Relaxed structures: CoPdAu2Sn4

Films of CoPdAu2Sn4 with (010) faces were cut to different thicknesses. Each has the bulk's composition, and bare surfaces. Indices refer to the conventional cell of the ordered crystal (C2/m). On the hexagonal axes of the simpler crystal in which Co and Pd aren't told apart, (010) is of the type {11-20}. The in-plane lattice was held at the bulk's, and all atoms relaxed.

The (010) surface of CoPdAu2Sn4 (C2/m), 4.1 Å film, relaxed in r2SCAN:
16
Lattice="10.799 -0.0061 0 -0.0457 7.2331 0 0 0 15.0672" pbc="T T F"
Sn 4.402 1.654 5.929
Sn 6.351 5.573 5.929
Sn 9.52 1.856 6.243
Sn 1.233 5.371 6.243
Pd 5.377 3.613 7.418
Co 5.4 -0.003 7.5
Au 2.645 3.376 7.479
Au 8.108 3.851 7.479
Pd 0 0 7.649
Au 2.732 0.238 7.589
Co -0.023 3.617 7.567
Au 8.022 6.989 7.589
Sn 6.655 1.751 8.824
Sn 4.098 5.476 8.824
Sn 0.974 1.96 9.138
Sn 9.779 5.267 9.138

The (010) surface of CoPdAu2Sn4 (C2/m), 4.1 Å film, relaxed in PBEsol:
16
Lattice="10.7215 -0.0009 0 -0.0419 7.1907 0 0 0 15.0672" pbc="T T F"
Sn 4.423 1.62 5.915
Sn 6.257 5.57 5.915
Sn 9.366 1.818 6.302
Sn 1.313 5.371 6.302
Pd 5.34 3.595 7.401
Au 2.628 3.283 7.457
Co -0.021 3.595 7.515
Au 8.052 3.907 7.457
Co 5.361 0 7.552
Au 2.712 0.312 7.61
Au 7.968 6.878 7.61
Pd 0 0 7.666
Sn 6.695 1.776 8.766
Sn 3.984 5.414 8.766
Sn 0.917 1.975 9.152
Sn 9.763 5.215 9.152

The (010) surface of CoPdAu2Sn4 (C2/m), 6.2 Å film, relaxed in r2SCAN:
24
Lattice="10.799 -0.0061 0 -0.0457 7.2331 0 0 0 17.1345" pbc="T T F"
Sn 9.585 1.353 6.475
Sn 1.168 5.874 6.475
Sn 4.21 1.199 6.581
Co -0.023 3.617 6.642
Pd 5.377 3.613 6.56
Sn 6.544 6.028 6.581
Au 2.63 3.554 6.651
Au 8.124 3.673 6.651
Pd 0 0 8.567
Au 2.703 0.01 8.567
Co 5.4 -0.003 8.567
Sn 6.532 2.29 8.567
Sn 1.032 2.418 8.567
Sn 9.722 4.809 8.567
Sn 4.221 4.937 8.567
Au 8.05 7.217 8.567
Co -0.023 3.617 10.492
Au 2.63 3.554 10.483
Au 8.124 3.673 10.483
Sn 4.21 1.199 10.554
Pd 5.377 3.613 10.575
Sn 6.544 6.028 10.554
Sn 9.585 1.353 10.66
Sn 1.168 5.874 10.66

The (010) surface of CoPdAu2Sn4 (C2/m), 6.2 Å film, relaxed in PBEsol:
24
Lattice="10.7215 -0.0009 0 -0.0419 7.1907 0 0 0 17.1345" pbc="T T F"
Sn 9.528 1.336 6.48
Sn 1.152 5.853 6.48
Sn 4.17 1.2 6.589
Au 2.61 3.537 6.641
Co -0.021 3.595 6.643
Pd 5.34 3.595 6.566
Au 8.07 3.652 6.641
Sn 6.51 5.989 6.589
Pd 0 0 8.567
Au 2.682 0.006 8.567
Co 5.361 0 8.567
Sn 6.502 2.287 8.567
Sn 1.047 2.408 8.567
Sn 9.632 4.782 8.567
Sn 4.178 4.903 8.567
Au 7.998 7.184 8.567
Sn 4.17 1.2 10.546
Au 2.61 3.537 10.494
Co -0.021 3.595 10.491
Au 8.07 3.652 10.494
Sn 6.51 5.989 10.546
Pd 5.34 3.595 10.569
Sn 9.528 1.336 10.654
Sn 1.152 5.853 10.654

The (010) surface of CoPdAu2Sn4 (C2/m), 8.3 Å film, relaxed in r2SCAN:
32
Lattice="10.799 -0.0061 0 -0.0457 7.2331 0 0 0 19.2017" pbc="T T F"
Sn 4.181 1.215 6.45
Sn 9.696 1.339 6.453
Pd 5.377 3.613 6.493
Sn 1.057 5.888 6.453
Sn 6.572 6.012 6.45
Au 2.586 3.538 6.636
Au 8.167 3.689 6.636
Co -0.023 3.617 6.791
Co 5.4 -0.003 8.375
Au 2.701 0.019 8.487
Sn 6.583 2.32 8.479
Sn 4.17 4.907 8.479
Au 8.052 7.208 8.487
Pd 0 0 8.617
Sn 1.089 2.462 8.713
Sn 9.665 4.765 8.713
Sn 4.288 1.151 10.488
Sn 6.465 6.076 10.488
Pd 5.377 3.613 10.584
Sn 9.592 1.287 10.723
Au 2.675 3.595 10.715
Au 8.078 3.632 10.715
Sn 1.161 5.94 10.723
Co -0.023 3.617 10.827
Co 5.4 -0.003 12.411
Au 2.79 0.075 12.566
Au 7.963 7.152 12.566
Pd 0 0 12.709
Sn 6.479 2.269 12.748
Sn 4.274 4.958 12.748
Sn 1.196 2.398 12.751
Sn 9.558 4.829 12.751

The (010) surface of CoPdAu2Sn4 (C2/m), 8.3 Å film, relaxed in PBEsol:
32
Lattice="10.7215 -0.0009 0 -0.0419 7.1907 0 0 0 19.2017" pbc="T T F"
Sn 4.147 1.214 6.47
Sn 9.616 1.328 6.473
Pd 5.34 3.595 6.503
Sn 1.064 5.861 6.473
Sn 6.532 5.976 6.47
Au 2.57 3.515 6.627
Au 8.109 3.675 6.627
Co -0.021 3.595 6.789
Co 5.361 0 8.391
Au 2.684 0.02 8.496
Sn 6.552 2.32 8.489
Sn 4.128 4.87 8.489
Au 7.995 7.169 8.496
Pd 0 0 8.623
Sn 1.099 2.449 8.709
Sn 9.581 4.741 8.709
Sn 4.241 1.146 10.493
Sn 6.439 6.044 10.493
Pd 5.34 3.595 10.579
Sn 9.51 1.274 10.713
Au 2.655 3.574 10.706
Au 8.024 3.615 10.706
Sn 1.17 5.916 10.713
Co -0.021 3.595 10.811
Co 5.361 0 12.412
Au 2.77 0.08 12.575
Au 7.91 7.11 12.575
Pd 0 0 12.698
Sn 6.446 2.266 12.729
Sn 1.192 2.381 12.732
Sn 9.487 4.809 12.732
Sn 4.234 4.924 12.729

The (010) surface of CoPdAu2Sn4 (C2/m), 10.3 Å film, relaxed in r2SCAN:
40
Lattice="10.799 -0.0061 0 -0.0457 7.2331 0 0 0 21.2689" pbc="T T F"
Sn 9.573 1.36 6.448
Sn 1.181 5.867 6.448
Sn 4.216 1.189 6.492
Pd 5.377 3.613 6.504
Sn 6.537 6.038 6.492
Au 2.627 3.528 6.59
Au 8.126 3.699 6.59
Co -0.023 3.617 6.678
Pd 0 0 8.508
Au 2.726 0.021 8.53
Co 5.4 -0.003 8.49
Sn 6.561 2.327 8.522
Sn 4.192 4.9 8.522
Au 8.027 7.206 8.53
Sn 1.097 2.456 8.601
Sn 9.656 4.771 8.601
Sn 4.273 1.097 10.634
Sn 9.572 1.257 10.634
Co -0.023 3.617 10.634
Au 2.661 3.576 10.634
Pd 5.377 3.613 10.634
Au 8.092 3.651 10.634
Sn 1.182 5.97 10.634
Sn 6.481 6.13 10.634
Au 2.726 0.021 12.739
Sn 6.561 2.327 12.747
Sn 1.097 2.456 12.668
Sn 9.656 4.771 12.668
Sn 4.192 4.9 12.747
Au 8.027 7.206 12.739
Pd 0 0 12.761
Co 5.4 -0.003 12.779
Co -0.023 3.617 14.591
Au 2.627 3.528 14.679
Au 8.126 3.699 14.679
Sn 4.216 1.189 14.777
Sn 9.573 1.36 14.821
Pd 5.377 3.613 14.765
Sn 1.181 5.867 14.821
Sn 6.537 6.038 14.777

The (010) surface of CoPdAu2Sn4 (C2/m), 10.3 Å film, relaxed in PBEsol:
40
Lattice="10.7215 -0.0009 0 -0.0419 7.1907 0 0 0 21.2689" pbc="T T F"
Sn 4.187 1.187 6.505
Sn 9.513 1.347 6.472
Pd 5.34 3.595 6.517
Sn 1.166 5.842 6.472
Sn 6.492 6.002 6.505
Au 2.607 3.507 6.591
Au 8.072 3.683 6.591
Co -0.021 3.595 6.699
Pd 0 0 8.534
Au 2.708 0.027 8.533
Co 5.361 0 8.509
Sn 6.53 2.325 8.532
Sn 4.15 4.865 8.532
Au 7.971 7.163 8.533
Sn 1.11 2.441 8.613
Sn 9.57 4.749 8.613
Sn 4.228 1.094 10.634
Sn 9.489 1.251 10.634
Co -0.021 3.595 10.634
Au 2.646 3.555 10.634
Pd 5.34 3.595 10.634
Au 8.034 3.635 10.634
Sn 1.19 5.939 10.634
Sn 6.451 6.095 10.634
Pd 0 0 12.735
Au 2.708 0.027 12.736
Sn 6.53 2.325 12.737
Sn 1.11 2.441 12.655
Sn 9.57 4.749 12.655
Sn 4.15 4.865 12.737
Au 7.971 7.163 12.736
Co 5.361 0 12.76
Co -0.021 3.595 14.57
Au 2.607 3.507 14.678
Au 8.072 3.683 14.678
Sn 4.187 1.187 14.764
Sn 9.513 1.347 14.797
Pd 5.34 3.595 14.752
Sn 1.166 5.842 14.797
Sn 6.492 6.002 14.764
